Relaxed structures: Ga2PSb

Films of Ga2PSb with (11-20) faces were cut to different thicknesses. Each has the bulk's composition, and bare surfaces. Indices refer to the conventional cell of the ordered crystal (R3m). On the cubic axes of the simpler crystal in which P and Sb aren't told apart, (11-20) is of the type {110}. The in-plane lattice was held at the bulk's, and all atoms relaxed.

The (11-20) surface of Ga2PSb (R3m), 4.1 Å film, relaxed in PBE (VASP):
8
Lattice="7.205 0 0 -2.386 6.7735 0 0 0 15.0746" pbc="T T F"
Sb 1.032 4.361 6.032
P 5.811 0.981 6.511
Ga -1.076 3.214 7.234
Ga 1.473 6.684 7.28
Ga 2.666 3.298 7.795
Ga -2.269 6.601 7.84
P 4.618 4.367 8.563
Sb 2.225 0.974 9.043

The (11-20) surface of Ga2PSb (R3m), 6.2 Å film, relaxed in PBE (VASP):
12
Lattice="7.205 0 0 -2.386 6.7735 0 0 0 17.1492" pbc="T T F"
Sb 1.244 4.159 6.096
P 6.003 0.885 6.453
Ga 1.507 6.696 6.812
Ga -1.12 3.211 6.978
Ga 6.879 0.08 8.575
Sb 2.222 0.964 8.575
Ga 2.305 3.64 8.575
P 4.638 4.36 8.575
Ga -1.12 3.211 10.171
Ga 1.507 6.696 10.338
P 6.003 0.885 10.696
Sb 1.244 4.159 11.053

The (11-20) surface of Ga2PSb (R3m), 8.3 Å film, relaxed in PBE (VASP):
16
Lattice="7.205 0 0 -2.386 6.7735 0 0 0 19.2238" pbc="T T F"
Sb 1.216 4.179 5.961
P 6.014 0.874 6.555
Ga 1.535 6.627 6.931
Ga -1.036 3.203 7.09
Ga 2.415 3.559 8.306
Ga 6.954 0.017 8.586
P 4.683 4.317 8.6
Sb 2.29 0.931 8.687
Sb 1.097 4.318 10.537
P 5.876 0.93 10.624
Ga 5.761 3.404 10.637
Ga 3.608 0.173 10.918
Ga -2.229 6.59 12.134
Ga 2.728 3.241 12.293
P 4.821 4.26 12.669
Sb 2.409 0.792 13.263
